Relaxed structures: InGaO3

The amount of Zn in InGaO3 was varied, by putting it in place of one In atom in cells of 40 and 20 atoms. In each cell the atoms and the lattice relaxed.

Zn substituting for In in InGaO3 (R32), 12.5% Zn, spin-polarized, relaxed in PBEsol (VASP):
{"group": "R3", "cell": {"a": 10.52, "c": 13.88}, "sites": [["Ga", "3a", 0, 0, 0.3939], ["Ga", "3a", 0, 0, 0.6053], ["Ga", "9b", 0.0018, 0.5018, 0.3945], ["Ga", "9b", 0.0046, 0.503, 0.6054], ["In", "3a", 0, 0, 0.1017], ["In", "9b", 0.0014, 0.5002, 0.8928], ["In", "9b", 0.167, 0.3367, 0.4433], ["O", "9b", 0.0003, 0.1396, 0.5], ["O", "9b", 0.0041, 0.8319, 0.3335], ["O", "9b", 0.0053, 0.334, 0.3338], ["O", "9b", 0.0275, 0.6934, 0.8329], ["O", "9b", 0.029, 0.1882, 0.8357], ["O", "9b", 0.1633, 0.1605, 0.9991], ["O", "9b", 0.1667, 0.4709, 0.8323], ["O", "9b", 0.1673, 0.6725, 0.3331], ["Zn", "3a", 0, 0, 0.8899]]}

Zn substituting for In in InGaO3 (R32), 25% Zn, spin-polarized, relaxed in PBEsol (VASP):
20
Lattice="0 -2.6159 4.5308 0 5.2317 0 -9.2321 -2.6159 -1.5103" pbc="T T T"
O -2.304 1.878 -0.252
O -6.943 1.474 -0.086
O -9.201 -1.777 -0.035
Ga -8.371 0 0
Ga -5.458 0 0
In -1.408 0 0
O -4.634 -1.775 0.056
O -6.943 -0.663 1.32
In -6.195 -2.616 1.51
O -4.634 0.936 1.51
In -3.14 2.616 1.51
O -9.201 -4.374 1.557
O -2.304 -0.721 1.752
O -4.634 -1.776 2.966
O -9.201 -1.697 3.009
Zn -7.733 0 3.021
Ga -3.781 0 3.021
Ga -0.836 0 3.021
O -2.304 1.459 3.03
O -6.943 -3.427 3.297
